Relaxed structures: CoPt3Ni2

One point defect at a time was put into CoPt3Ni2: Co-on-Ni antisite (site 2 of 3); Ni vacancy (site 3 of 3); Pt-on-Ni antisite (site 3 of 3). The perfect cell has 36 atoms. Its lattice was held, and the atoms relaxed.

CoPt3Ni2 (C2/m), spin-polarized, relaxed in r2SCAN:
{"group": "C2/m", "cell": {"a": 3.809, "b": 11.44, "c": 7.268, "beta": 90.0}, "sites": [["Co", "4g", 0, 0.3292, 0], ["Ni", "2a", 0, 0, 0], ["Ni", "2c", 0, 0, 0.5], ["Ni", "4h", 0, 0.332, 0.5], ["Pt", "4i", 0.0001, 0.5, 0.7509], ["Pt", "8j", 0.0001, 0.1662, 0.2501]]}

CoPt3Ni2 (started in C2/m), spin-polarized, relaxed in PBEsol:
{"group": "Cmmm", "cell": {"a": 3.775, "b": 11.357, "c": 7.213}, "sites": [["Co", "4i", 0, 0.3288, 0], ["Ni", "2a", 0, 0, 0], ["Ni", "2d", 0, 0, 0.5], ["Ni", "4j", 0, 0.3325, 0.5], ["Pt", "4l", 0, 0.5, 0.2483], ["Pt", "8n", 0, 0.1663, 0.2491]]}

A neutral Co-on-Ni antisite (site 2 of 3) in CoPt3Ni2 (C2/m), 36-atom cell, spin-polarized, relaxed in r2SCAN:
{"group": "C2/m", "cell": {"a": 11.427, "b": 11.44, "c": 8.205, "beta": 117.66}, "sites": [["Co", "2c", 0, 0, 0.5], ["Co", "4g", 0, 0.1708, 0], ["Co", "8j", 0.1669, 0.3308, 0.0012], ["Ni", "2b", 0, 0.5, 0], ["Ni", "4h", 0, 0.331, 0.5], ["Ni", "4i", 0.1674, 0, 0.9989], ["Ni", "4i", 0.1679, 0.5, 0.5008], ["Ni", "8j", 0.1656, 0.1671, 0.5002], ["Pt", "4i", 0.0832, 0.5, 0.7504], ["Pt", "4i", 0.0837, 0, 0.2485], ["Pt", "4i", 0.2492, 0.5, 0.2487], ["Pt", "8j", 0.0832, 0.334, 0.2504], ["Pt", "8j", 0.0832, 0.1665, 0.75], ["Pt", "8j", 0.2497, 0.3337, 0.7491]]}

A neutral Co-on-Ni antisite (site 2 of 3) in CoPt3Ni2 (C2/m), 36-atom cell, spin-polarized, relaxed in PBEsol:
{"group": "C2/m", "cell": {"a": 11.325, "b": 11.357, "c": 8.141, "beta": 117.62}, "sites": [["Co", "2c", 0, 0, 0.5], ["Co", "4g", 0, 0.1713, 0], ["Co", "8j", 0.1667, 0.3298, 0.0005], ["Ni", "2b", 0, 0.5, 0], ["Ni", "4h", 0, 0.3326, 0.5], ["Ni", "4i", 0.1663, 0.5, 0.5004], ["Ni", "4i", 0.1673, 0, 0.9999], ["Ni", "8j", 0.1656, 0.1666, 0.4999], ["Pt", "4i", 0.0828, 0, 0.2479], ["Pt", "4i", 0.0839, 0.5, 0.7518], ["Pt", "4i", 0.2496, 0.5, 0.2496], ["Pt", "8j", 0.0831, 0.3336, 0.2497], ["Pt", "8j", 0.0835, 0.1661, 0.7507], ["Pt", "8j", 0.2497, 0.1666, 0.2492]]}

A neutral Ni vacancy (site 3 of 3) in CoPt3Ni2 (C2/m), 36-atom cell, spin-polarized, relaxed in r2SCAN:
35
Lattice="-5.7133 -5.72 0 5.7133 -5.72 0 -3.8089 0 7.2677" pbc="T T T"
Ni 0.004 -11.426 0.001
Co -1.904 -9.484 0
Co 1.912 -9.518 0.009
Co -0.033 -7.669 0
Ni -1.904 -5.719 0
Co -1.904 -1.95 0
Co 1.937 -1.949 0
Pt -0.008 -9.535 1.839
Pt 1.906 -7.62 1.83
Pt -3.812 -5.734 1.827
Pt -0.004 -5.721 1.823
Pt 3.808 -5.723 1.81
Pt -1.896 -3.821 1.821
Pt 1.899 -3.81 1.829
Pt 0.028 -1.895 1.809
Pt -1.927 -7.62 1.866
Ni -1.925 -9.506 3.642
Ni -0.027 -7.644 3.641
Ni -5.698 -5.723 3.627
Ni -1.92 -5.723 3.641
Ni 1.904 -5.705 3.634
Ni -3.809 -3.816 3.634
Ni 0.021 -3.786 3.626
Ni -1.878 -1.924 3.627
Pt -3.803 -9.53 5.438
Pt -5.691 -7.62 5.402
Pt -7.614 -5.721 5.445
Pt -3.806 -5.734 5.441
Pt -5.722 -3.821 5.447
Pt -1.896 -3.815 5.429
Pt -3.81 -1.9 5.437
Pt -1.932 -7.615 5.459
Pt 0.001 -5.723 5.458
Ni -1.908 -5.706 7.266
Co -3.816 -3.798 7.259

A neutral Ni vacancy (site 3 of 3) in CoPt3Ni2 (C2/m), 36-atom cell, spin-polarized, relaxed in PBEsol:
35
Lattice="-5.6624 -5.6783 0 5.6624 -5.6783 0 -3.7749 0 7.2134" pbc="T T T"
Co -1.887 -9.405 0
Ni -5.656 -5.675 0.005
Ni -1.887 -5.691 0
Co 0.003 -3.747 0.003
Co -1.887 -1.945 0
Co 1.904 -1.943 0.014
Pt -0.005 -9.465 1.8
Pt -1.91 -7.566 1.833
Pt 1.884 -7.567 1.794
Pt -3.775 -5.691 1.817
Pt -0.003 -5.68 1.795
Pt 3.775 -5.676 1.792
Pt -1.886 -3.791 1.798
Pt 1.889 -3.777 1.821
Pt 0.022 -1.888 1.81
Ni -1.887 -9.453 3.612
Ni -0.014 -7.58 3.612
Ni -5.667 -5.671 3.603
Ni -1.883 -5.671 3.61
Ni 1.887 -5.667 3.607
Ni -3.775 -3.786 3.607
Ni 0 -3.775 3.601
Ni -1.873 -1.901 3.601
Pt -3.776 -9.456 5.393
Pt -5.64 -7.566 5.38
Pt -1.909 -7.567 5.403
Pt -7.547 -5.68 5.418
Pt -3.775 -5.691 5.396
Pt 0 -5.676 5.422
Pt -5.664 -3.791 5.415
Pt -1.883 -3.787 5.413
Pt -3.772 -1.888 5.42
Co -1.891 -9.425 7.211
Co -3.792 -7.622 7.199
Ni -1.894 -5.675 7.208

A neutral Pt-on-Ni antisite (site 3 of 3) in CoPt3Ni2 (C2/m), 36-atom cell, spin-polarized, relaxed in r2SCAN:
36
Lattice="-5.7133 -5.72 0 5.7133 -5.72 0 -3.8089 0 7.2677" pbc="T T T"
Co -1.904 -9.521 0
Co 1.908 -9.477 0.014
Co 0.024 -7.671 0.023
Ni -1.904 -5.704 0
Ni 1.925 -5.727 0.012
Co -1.904 -1.952 0
Pt 0.007 -9.537 1.838
Pt -1.887 -7.623 1.754
Pt 1.91 -7.621 1.836
Pt -3.812 -5.698 1.756
Pt -0.002 -5.716 1.8
Pt 3.809 -5.725 1.833
Pt -1.903 -3.821 1.813
Pt 1.902 -3.841 1.761
Pt -0.026 -1.898 1.773
Ni -1.905 -9.525 3.63
Pt -3.809 -7.642 3.634
Ni -0.006 -7.639 3.626
Ni -5.727 -5.713 3.64
Ni -1.89 -5.713 3.627
Ni 1.904 -5.711 3.634
Ni -3.809 -3.805 3.634
Ni 0 -3.805 3.638
Ni -1.898 -1.919 3.642
Pt -0.001 -5.725 5.435
Pt -1.912 -3.817 5.43
Pt -3.814 -1.901 5.431
Pt -3.806 -9.561 5.506
Pt -5.731 -7.623 5.514
Pt -1.878 -7.618 5.495
Pt -7.616 -5.716 5.468
Pt -3.806 -5.698 5.512
Pt -5.715 -3.821 5.455
Co -1.929 -1.951 7.244
Ni 1.884 -5.728 7.256
Co -3.813 -3.757 7.254

A neutral Pt-on-Ni antisite (site 3 of 3) in CoPt3Ni2 (C2/m), 36-atom cell, spin-polarized, relaxed in PBEsol:
36
Lattice="-5.6624 -5.6783 0 5.6624 -5.6783 0 -3.7749 0 7.2134" pbc="T T T"
Co -1.887 -9.438 0
Co 1.898 -9.405 0.01
Co 0.021 -7.623 0.012
Ni -1.887 -5.651 0
Ni 1.902 -5.685 0.007
Co -1.887 -1.946 0
Pt -1.866 -7.565 1.739
Pt -3.778 -5.654 1.739
Pt 0 -9.469 1.798
Pt 1.891 -7.569 1.811
Pt 0.002 -5.679 1.789
Pt 3.774 -5.681 1.8
Pt -1.886 -3.787 1.805
Pt 1.883 -3.813 1.751
Pt -0.028 -1.887 1.758
Ni -1.884 -9.459 3.602
Pt -3.775 -7.572 3.607
Ni -0.006 -7.582 3.598
Ni -5.667 -5.675 3.612
Ni -1.883 -5.675 3.602
Ni 1.887 -5.674 3.607
Ni -3.775 -3.781 3.607
Ni -0.003 -3.781 3.611
Ni -1.882 -1.904 3.615
Pt -7.552 -5.679 5.424
Pt 0.001 -5.681 5.414
Pt -5.664 -3.787 5.409
Pt -1.887 -3.791 5.416
Pt -3.779 -1.891 5.402
Pt -3.771 -9.492 5.463
Pt -5.684 -7.565 5.474
Pt -1.859 -7.565 5.455
Pt -3.771 -5.654 5.475
Ni 1.873 -5.685 7.206
Co -3.785 -3.727 7.204
Co -1.909 -1.945 7.201
